Relaxed structures: Ta2SnO6

Films of Ta2SnO6 with (010) faces were cut to different thicknesses. Each has the bulk's composition, and bare surfaces. Indices refer to the conventional cell of the ordered crystal (C2/m). The in-plane lattice was held at the bulk's, and all atoms relaxed.

The (010) surface of Ta2SnO6 (C2/m), 3.8 Å film, relaxed in HSE06:
18
Lattice="9.6358 -0.0413 0 -2.5189 7.0892 0 0 0 14.9202" pbc="T T F"
O 6.71 2.299 6.302
O 0.407 4.749 6.302
O 1.59 0.221 6.739
O 4.315 1.116 6.74
O 2.802 5.932 6.74
O 5.527 6.827 6.739
Sn 3.558 3.524 6.784
Ta 6.353 0.424 6.931
Ta 0.764 6.624 6.931
Ta 6.841 3.058 7.989
Ta 0.275 3.989 7.989
Sn 0 0 8.136
O -0.756 2.408 8.181
O 1.969 3.303 8.181
O 5.148 3.745 8.181
O 7.873 4.64 8.181
O 6.485 1.184 8.618
O 0.632 5.864 8.618

The (010) surface of Ta2SnO6 (C2/m), 3.8 Å film, relaxed in PBEsol:
18
Lattice="9.58 0 0 -2.4744 7.0285 0 0 0 14.9202" pbc="T T F"
O 6.673 2.348 6.309
O 0.433 4.681 6.309
O 1.573 0.236 6.672
O 4.293 1.145 6.707
O 2.813 5.883 6.707
O 5.532 6.793 6.672
Sn 3.553 3.514 6.822
Ta 6.313 0.455 6.904
Ta 0.793 6.574 6.904
Ta 6.82 3.06 8.016
Ta 0.286 3.969 8.016
Sn 0 0 8.098
O -0.74 2.369 8.213
O 1.98 3.278 8.248
O 5.126 3.75 8.248
O 7.846 4.659 8.213
O 6.46 1.167 8.611
O 0.646 5.862 8.611

The (010) surface of Ta2SnO6 (C2/m), 3.8 Å film, relaxed in r2SCAN:
18
Lattice="9.6357 -0.032 0 -2.5123 7.0405 0 0 0 14.9202" pbc="T T F"
O 6.724 2.271 6.285
O 0.399 4.738 6.285
Sn 3.562 3.504 6.707
O 1.571 0.255 6.804
O 4.314 1.13 6.762
O 2.809 5.879 6.762
O 5.552 6.753 6.804
Ta 6.368 0.409 6.955
Ta 0.755 6.6 6.955
Ta 6.829 3.063 7.965
Ta 0.294 3.945 7.965
O 1.99 3.249 8.116
O 5.133 3.76 8.116
Sn 0 0 8.213
O -0.752 2.374 8.158
O 7.876 4.634 8.158
O 6.473 1.202 8.635
O 0.65 5.807 8.635

The (010) surface of Ta2SnO6 (C2/m), 5.8 Å film, relaxed in HSE06:
27
Lattice="9.6358 -0.0413 0 -2.5189 7.0892 0 0 0 16.8403" pbc="T T F"
O 4.372 1.144 6.102
O 2.745 5.904 6.102
O 1.632 0.23 6.323
O 5.484 6.818 6.323
Ta 6.347 0.321 6.566
Ta 0.77 6.727 6.566
Sn 3.558 3.524 6.656
O 6.687 2.284 6.762
O 0.43 4.763 6.762
Sn 0 0 8.42
O 6.221 0.106 8.42
O -0.726 2.369 8.42
Ta 6.825 3.129 8.42
O 2.166 3.336 8.42
O 4.951 3.712 8.42
Ta 0.292 3.919 8.42
O 7.843 4.679 8.42
O 0.896 6.942 8.42
O 6.687 2.284 10.078
O 0.43 4.763 10.078
Sn 3.558 3.524 10.184
Ta 6.347 0.321 10.274
Ta 0.77 6.727 10.274
O 1.632 0.23 10.517
O 5.484 6.818 10.517
O 4.372 1.144 10.739
O 2.745 5.904 10.739

The (010) surface of Ta2SnO6 (C2/m), 5.8 Å film, relaxed in PBEsol:
27
Lattice="9.58 0 0 -2.4744 7.0285 0 0 0 16.8403" pbc="T T F"
O 4.344 1.168 6.075
O 2.762 5.86 6.075
O 1.593 0.279 6.39
O 5.513 6.749 6.39
Ta 6.319 0.34 6.571
Ta 0.787 6.688 6.571
O 6.667 2.299 6.736
Sn 3.553 3.514 6.653
O 0.439 4.73 6.736
Sn 0 0 8.42
O 6.137 0.144 8.42
O -0.711 2.341 8.42
Ta 6.81 3.12 8.42
O 2.162 3.318 8.42
O 4.943 3.71 8.42
Ta 0.296 3.908 8.42
O 7.816 4.687 8.42
O 0.969 6.885 8.42
O 6.667 2.299 10.105
O 0.439 4.73 10.105
Sn 3.553 3.514 10.188
Ta 6.319 0.34 10.27
Ta 0.787 6.688 10.27
O 1.593 0.279 10.45
O 5.513 6.749 10.45
O 4.344 1.168 10.765
O 2.762 5.86 10.765

The (010) surface of Ta2SnO6 (C2/m), 5.8 Å film, relaxed in r2SCAN:
27
Lattice="9.6357 -0.032 0 -2.5123 7.0405 0 0 0 16.8403" pbc="T T F"
O 4.372 1.151 6.096
O 2.752 5.857 6.096
O 1.62 0.267 6.36
O 5.504 6.741 6.36
Ta 6.356 0.318 6.567
Ta 0.767 6.691 6.567
O 6.701 2.282 6.746
Sn 3.562 3.504 6.65
O 0.422 4.726 6.746
Sn 0 0 8.42
O 6.195 0.122 8.42
O -0.722 2.343 8.42
Ta 6.826 3.115 8.42
O 2.175 3.319 8.42
O 4.948 3.69 8.42
Ta 0.298 3.894 8.42
O 7.845 4.665 8.42
O 0.928 6.886 8.42
O 6.701 2.282 10.094
O 0.422 4.726 10.094
Sn 3.562 3.504 10.19
Ta 6.356 0.318 10.274
Ta 0.767 6.691 10.274
O 1.62 0.267 10.48
O 5.504 6.741 10.48
O 4.372 1.151 10.744
O 2.752 5.857 10.744
